Relaxed structures: In2O3

In In2O3, one In atom in 12 was replaced by Y, Rh or Ir. All runs used one cell of 30 atoms, in which the atoms and the lattice relaxed.

Y substituting for In in In2O3 (R-3c), 1 in 12, relaxed in r2SCAN:
30
Lattice="-2.7644 4.7881 0 2.7644 4.7881 0 0 0 -14.6217" pbc="T T T"
In 0 3.192 -14.257
O -0.818 4.966 -13.399
O 1.638 6.385 -13.399
O -0.819 7.802 -13.399
In 0 0 -12.549
In 0 6.384 -11.844
O 0.818 1.424 -10.984
O -1.94 3.368 -10.984
O 1.123 4.784 -10.984
In 0 3.192 -10.116
In 0 0 -9.443
O -0.819 1.76 -8.553
O 1.65 3.199 -8.553
O -0.831 4.618 -8.553
In 0 6.384 -7.659
In 0 3.192 -7.02
O 0.736 4.953 -6.104
O -1.607 6.462 -6.104
O 0.871 7.737 -6.104
Y 0 0 -5.265
In 0 6.384 -4.497
O -1.109 4.793 -3.611
O 1.933 6.219 -3.611
O -0.824 8.141 -3.611
In 0 3.192 -2.744
In 0 0 -2.064
O 0.814 1.767 -1.19
O -1.641 3.199 -1.19
O 0.827 4.61 -1.19
In 0 6.384 -0.342

Y substituting for In in In2O3 (R-3c), 1 in 12, relaxed in PBEsol:
30
Lattice="-2.7653 4.7896 0 2.7653 4.7896 0 0 0 -14.5927" pbc="T T T"
In 0 3.193 -14.224
O -0.817 4.971 -13.373
O 1.634 6.387 -13.373
O -0.818 7.801 -13.373
In 0 0 -12.528
In 0 6.386 -11.814
O 0.816 1.421 -10.962
O -1.943 3.373 -10.962
O 1.127 4.786 -10.962
In 0 3.193 -10.098
In 0 0 -9.416
O -0.819 1.764 -8.535
O 1.647 3.198 -8.535
O -0.828 4.616 -8.535
In 0 6.386 -7.645
In 0 3.193 -6.996
O 0.745 4.959 -6.091
O -1.609 6.455 -6.091
O 0.864 7.745 -6.091
Y 0 0 -5.255
In 0 6.386 -4.483
O -1.117 4.791 -3.611
O 1.94 6.217 -3.611
O -0.824 8.151 -3.611
In 0 3.193 -2.746
In 0 0 -2.055
O 0.813 1.772 -1.191
O -1.638 3.199 -1.191
O 0.824 4.608 -1.191
In 0 6.386 -0.347

Y substituting for In in In2O3 (R-3c), 1 in 12, relaxed in r2SCAN+rVV10:
30
Lattice="-2.7594 4.7794 0 2.7594 4.7794 0 0 0 -14.5469" pbc="T T T"
In 0 3.186 -14.18
O -0.816 4.958 -13.33
O 1.633 6.373 -13.33
O -0.817 7.786 -13.33
In 0 0 -12.491
In 0 6.373 -11.78
O 0.815 1.42 -10.928
O -1.937 3.363 -10.928
O 1.122 4.775 -10.928
In 0 3.186 -10.069
In 0 0 -9.392
O -0.817 1.757 -8.51
O 1.646 3.193 -8.51
O -0.829 4.608 -8.51
In 0 6.373 -7.624
In 0 3.186 -6.98
O 0.733 4.945 -6.071
O -1.602 6.452 -6.071
O 0.87 7.721 -6.071
Y 0 0 -5.244
In 0 6.373 -4.469
O -1.109 4.784 -3.592
O 1.93 6.206 -3.592
O -0.821 8.127 -3.592
In 0 3.186 -2.734
In 0 0 -2.049
O 0.812 1.765 -1.183
O -1.636 3.194 -1.183
O 0.825 4.6 -1.183
In 0 6.373 -0.346

Y substituting for In in In2O3 (R-3c), 1 in 12, relaxed in HSE06:
30
Lattice="-2.7566 4.7746 0 2.7566 4.7746 0 0 0 -14.6258" pbc="T T T"
In 0 3.183 -14.265
O -0.818 4.949 -13.403
O 1.636 6.367 -13.403
O -0.818 7.783 -13.403
In 0 0 -12.548
In 0 6.366 -11.85
O 0.817 1.422 -10.987
O -1.934 3.356 -10.987
O 1.117 4.771 -10.987
In 0 3.183 -10.115
In 0 0 -9.447
O -0.818 1.753 -8.556
O 1.648 3.19 -8.556
O -0.829 4.607 -8.556
In 0 6.366 -7.659
In 0 3.183 -7.024
O 0.738 4.938 -6.108
O -1.606 6.441 -6.108
O 0.868 7.72 -6.108
Y 0 0 -5.257
In 0 6.366 -4.504
O -1.103 4.779 -3.613
O 1.926 6.205 -3.613
O -0.823 8.115 -3.613
In 0 3.183 -2.742
In 0 0 -2.066
O 0.814 1.76 -1.191
O -1.639 3.189 -1.191
O 0.825 4.6 -1.191
In 0 6.366 -0.338

Rh substituting for In in In2O3 (R-3c), 1 in 12, relaxed in r2SCAN:
30
Lattice="-2.7419 4.7491 0 2.7419 4.7491 0 0 0 -14.4717" pbc="T T T"
In 0 3.166 -14.148
O -0.82 4.923 -13.284
O 1.63 6.327 -13.284
O -0.81 7.747 -13.284
In 0 0 -12.375
In 0 6.332 -11.704
O 1.117 4.751 -10.841
O -1.928 6.156 -10.841
O 0.811 8.09 -10.841
In 0 3.166 -9.961
In 0 0 -9.24
O -0.818 1.772 -8.419
O 1.616 3.155 -8.419
O -0.798 4.571 -8.419
In 0 6.332 -7.566
In 0 3.166 -6.815
O 0.918 4.922 -6.007
O -1.68 6.242 -6.007
O 0.762 7.832 -6.007
Rh 0 0 -5.007
In 0 6.332 -4.553
O -0.791 1.385 -3.681
O 1.938 3.371 -3.681
O -1.147 4.742 -3.681
In 0 3.166 -2.816
In 0 0 -2.073
O 0.827 1.771 -1.258
O -1.621 3.148 -1.258
O 0.795 4.579 -1.258
In 0 6.332 -0.347

Rh substituting for In in In2O3 (R-3c), 1 in 12, relaxed in PBEsol:
30
Lattice="-2.7451 4.7546 0 2.7451 4.7546 0 0 0 -14.4259" pbc="T T T"
In 0 3.17 -14.102
O -0.819 4.932 -13.245
O 1.629 6.334 -13.245
O -0.81 7.753 -13.245
In 0 0 -12.34
In 0 6.34 -11.66
O 1.123 4.758 -10.801
O -1.931 6.158 -10.801
O 0.808 8.102 -10.801
In 0 3.17 -9.933
In 0 0 -9.199
O -0.815 1.779 -8.382
O 1.612 3.159 -8.382
O -0.797 4.571 -8.382
In 0 6.34 -7.548
In 0 3.17 -6.778
O 0.94 4.929 -5.978
O -1.691 6.23 -5.978
O 0.751 7.859 -5.978
Rh 0 0 -4.993
In 0 6.34 -4.531
O -0.782 1.373 -3.685
O 1.947 3.391 -3.685
O -1.165 4.746 -3.685
In 0 3.17 -2.829
In 0 0 -2.054
O 0.829 1.781 -1.265
O -1.617 3.146 -1.265
O 0.788 4.582 -1.265
In 0 6.34 -0.353

Rh substituting for In in In2O3 (R-3c), 1 in 12, relaxed in r2SCAN+rVV10:
30
Lattice="-2.7371 4.7408 0 2.7371 4.7408 0 0 0 -14.3939" pbc="T T T"
In 0 3.161 -14.068
O -0.818 4.916 -13.213
O 1.626 6.315 -13.213
O -0.808 7.732 -13.213
In 0 0 -12.311
In 0 6.321 -11.636
O 1.117 4.743 -10.781
O -1.925 6.143 -10.781
O 0.808 8.077 -10.781
In 0 3.161 -9.912
In 0 0 -9.183
O -0.816 1.771 -8.373
O 1.611 3.149 -8.373
O -0.795 4.562 -8.373
In 0 6.321 -7.529
In 0 3.161 -6.773
O 0.918 4.915 -5.976
O -1.676 6.229 -5.976
O 0.759 7.819 -5.976
Rh 0 0 -4.984
In 0 6.321 -4.523
O -0.789 1.383 -3.662
O 1.935 3.366 -3.662
O -1.145 4.733 -3.662
In 0 3.161 -2.807
In 0 0 -2.057
O 0.825 1.77 -1.252
O -1.617 3.141 -1.252
O 0.792 4.57 -1.252
In 0 6.321 -0.35

Rh substituting for In in In2O3 (R-3c), 1 in 12, relaxed in HSE06:
30
Lattice="-2.7326 4.733 0 2.7326 4.733 0 0 0 -14.4751" pbc="T T T"
In 0 3.155 -14.155
O -0.818 4.904 -13.289
O 1.627 6.305 -13.289
O -0.809 7.723 -13.289
In 0 0 -12.374
In 0 6.311 -11.709
O 1.11 4.734 -10.844
O -1.92 6.137 -10.844
O 0.81 8.06 -10.844
In 0 3.155 -9.957
In 0 0 -9.245
O -0.817 1.764 -8.42
O 1.614 3.143 -8.42
O -0.796 4.559 -8.42
In 0 6.311 -7.561
In 0 3.155 -6.815
O 0.919 4.902 -6.004
O -1.68 6.219 -6.004
O 0.761 7.811 -6.004
Rh 0 0 -5.001
In 0 6.311 -4.56
O -0.786 1.381 -3.687
O 1.93 3.362 -3.687
O -1.144 4.723 -3.687
In 0 3.155 -2.816
In 0 0 -2.077
O 0.825 1.763 -1.26
O -1.618 3.137 -1.26
O 0.794 4.566 -1.26
In 0 6.311 -0.344

Ir substituting for In in In2O3 (R-3c), 1 in 12, spin-polarized, relaxed in r2SCAN:
30
Lattice="-2.7475 4.7588 0 2.7475 4.7588 0 0 0 -14.463" pbc="T T T"
In 0 3.172 -14.134
O -0.822 4.933 -13.277
O 1.634 6.339 -13.277
O -0.811 7.763 -13.277
In 0 0 -12.368
In 0 6.345 -11.695
O 1.119 4.761 -10.834
O -1.931 6.168 -10.834
O 0.812 8.106 -10.834
In 0 3.172 -9.96
In 0 0 -9.236
O -0.818 1.775 -8.414
O 1.619 3.163 -8.414
O -0.801 4.58 -8.414
In 0 6.345 -7.572
In 0 3.172 -6.818
O 0.914 4.931 -6.003
O -1.682 6.26 -6.003
O 0.767 7.844 -6.003
Ir 0 0 -5.009
In 0 6.345 -4.548
O -0.794 1.389 -3.679
O 1.942 3.377 -3.679
O -1.148 4.752 -3.679
In 0 3.172 -2.812
In 0 0 -2.054
O 0.829 1.776 -1.257
O -1.624 3.152 -1.257
O 0.795 4.589 -1.257
In 0 6.345 -0.345

Ir substituting for In in In2O3 (R-3c), 1 in 12, spin-polarized, relaxed in PBEsol:
30
Lattice="-2.7514 4.7655 0 2.7514 4.7655 0 0 0 -14.4186" pbc="T T T"
In 0 3.177 -14.089
O -0.822 4.943 -13.238
O 1.633 6.348 -13.238
O -0.811 7.771 -13.238
In 0 0 -12.335
In 0 6.354 -11.652
O 1.125 4.769 -10.796
O -1.935 6.172 -10.796
O 0.81 8.121 -10.796
In 0 3.177 -9.934
In 0 0 -9.197
O -0.815 1.782 -8.378
O 1.615 3.169 -8.378
O -0.8 4.58 -8.378
In 0 6.354 -7.557
In 0 3.177 -6.783
O 0.94 4.939 -5.974
O -1.696 6.247 -5.974
O 0.755 7.876 -5.974
Ir 0 0 -4.995
In 0 6.354 -4.526
O -0.785 1.374 -3.684
O 1.954 3.399 -3.684
O -1.169 4.758 -3.684
In 0 3.177 -2.826
In 0 0 -2.03
O 0.832 1.787 -1.265
O -1.62 3.151 -1.265
O 0.788 4.592 -1.265
In 0 6.354 -0.351

Ir substituting for In in In2O3 (R-3c), 1 in 12, spin-polarized, relaxed in r2SCAN+rVV10:
30
Lattice="-2.7429 4.7509 0 2.7429 4.7509 0 0 0 -14.3818" pbc="T T T"
In 0 3.167 -14.051
O -0.82 4.926 -13.202
O 1.63 6.328 -13.202
O -0.809 7.749 -13.202
In 0 0 -12.302
In 0 6.335 -11.624
O 1.119 4.754 -10.772
O -1.929 6.156 -10.772
O 0.81 8.094 -10.772
In 0 3.167 -9.908
In 0 0 -9.176
O -0.816 1.774 -8.366
O 1.614 3.157 -8.366
O -0.799 4.57 -8.366
In 0 6.335 -7.533
In 0 3.167 -6.774
O 0.913 4.924 -5.971
O -1.677 6.249 -5.971
O 0.765 7.83 -5.971
Ir 0 0 -4.985
In 0 6.335 -4.517
O -0.793 1.387 -3.659
O 1.938 3.371 -3.659
O -1.146 4.744 -3.659
In 0 3.167 -2.803
In 0 0 -2.038
O 0.828 1.775 -1.251
O -1.619 3.147 -1.251
O 0.792 4.58 -1.251
In 0 6.335 -0.348
